Relaxed structures: In3AlP3Sb

In In3AlP3Sb, every Sb atom was replaced by As or Bi. Each began in the structure of In3AlP3Sb, and the atoms and the lattice relaxed within its symmetry.

In3AlP3Sb (Pm), relaxed in r2SCAN (VASP):
{"group": "Pm", "cell": {"a": 7.287, "b": 4.2, "c": 7.335, "beta": 109.31}, "sites": [["Al", "1b", 0.9908, 0.5, 0.478], ["In", "1a", 0.5027, 0, 0.5002], ["In", "1a", 0.9893, 0, 0.0178], ["In", "1b", 0.5176, 0.5, 0.0075], ["P", "1a", 0.1152, 0, 0.3868], ["P", "1a", 0.6239, 0, 0.8736], ["P", "1b", 0.641, 0.5, 0.3785], ["Sb", "1b", 0.1195, 0.5, 0.8576]]}

In3AlP3Sb (Pm), relaxed in PBEsol (VASP):
{"group": "Pm", "cell": {"a": 7.261, "b": 4.183, "c": 7.31, "beta": 109.3}, "sites": [["Al", "1b", 0.9903, 0.5, 0.4763], ["In", "1a", 0.5027, 0, 0.5006], ["In", "1a", 0.9893, 0, 0.0184], ["In", "1b", 0.5179, 0.5, 0.0083], ["P", "1a", 0.1165, 0, 0.3869], ["P", "1a", 0.6239, 0, 0.8738], ["P", "1b", 0.6397, 0.5, 0.3787], ["Sb", "1b", 0.1197, 0.5, 0.8569]]}

In3AlP3As (Pm), relaxed in r2SCAN (VASP):
{"group": "Pm", "cell": {"a": 7.151, "b": 4.127, "c": 7.169, "beta": 109.42}, "sites": [["Al", "1b", 0.9969, 0.5, 0.4927], ["As", "1b", 0.1195, 0.5, 0.8573], ["In", "1a", 0.5, 0, 0.4995], ["In", "1a", 0.9977, 0, 0.006], ["In", "1b", 0.5055, 0.5, 0.0034], ["P", "1a", 0.1146, 0, 0.3861], ["P", "1a", 0.6245, 0, 0.8745], ["P", "1b", 0.6414, 0.5, 0.3804]]}

In3AlP3As (Pm), relaxed in PBEsol (VASP):
{"group": "Pm", "cell": {"a": 7.126, "b": 4.117, "c": 7.143, "beta": 109.38}, "sites": [["Al", "1b", 0.9969, 0.5, 0.4918], ["As", "1b", 0.1196, 0.5, 0.8577], ["In", "1a", 0.4999, 0, 0.4995], ["In", "1a", 0.9976, 0, 0.0062], ["In", "1b", 0.5057, 0.5, 0.0037], ["P", "1a", 0.1152, 0, 0.3858], ["P", "1a", 0.6244, 0, 0.8747], ["P", "1b", 0.6406, 0.5, 0.3805]]}

In3AlP3Bi (Pm), relaxed in PBEsol (VASP):
{"group": "Pm", "cell": {"a": 7.32, "b": 4.195, "c": 7.386, "beta": 109.25}, "sites": [["Al", "1b", 0.9874, 0.5, 0.4702], ["Bi", "1b", 0.1194, 0.5, 0.8542], ["In", "1a", 0.5041, 0, 0.5016], ["In", "1a", 0.9861, 0, 0.0236], ["In", "1b", 0.522, 0.5, 0.0105], ["P", "1a", 0.1171, 0, 0.3879], ["P", "1a", 0.624, 0, 0.8739], ["P", "1b", 0.6399, 0.5, 0.3781]]}

In3AlP3As (Pm), held on the lattice of In3AlP3Sb, relaxed in r2SCAN (VASP):
{"group": "Pm", "cell": {"a": 7.286, "b": 4.201, "c": 7.335, "beta": 109.31}, "sites": [["Al", "1b", 0.9964, 0.5, 0.4933], ["As", "1b", 0.1196, 0.5, 0.8577], ["In", "1a", 0.501, 0, 0.5008], ["In", "1a", 0.9972, 0, 0.0055], ["In", "1b", 0.5056, 0.5, 0.0032], ["P", "1a", 0.1145, 0, 0.3851], ["P", "1a", 0.6247, 0, 0.8747], ["P", "1b", 0.6411, 0.5, 0.3797]]}

In3AlP3As (Pm), held on the lattice of In3AlP3Sb, relaxed in PBEsol (VASP):
{"group": "Pm", "cell": {"a": 7.261, "b": 4.183, "c": 7.31, "beta": 109.3}, "sites": [["Al", "1b", 0.9965, 0.5, 0.4927], ["As", "1b", 0.1198, 0.5, 0.8582], ["In", "1a", 0.5008, 0, 0.5008], ["In", "1a", 0.9971, 0, 0.0059], ["In", "1b", 0.5057, 0.5, 0.0035], ["P", "1a", 0.1152, 0, 0.3847], ["P", "1a", 0.6247, 0, 0.8746], ["P", "1b", 0.6402, 0.5, 0.3795]]}
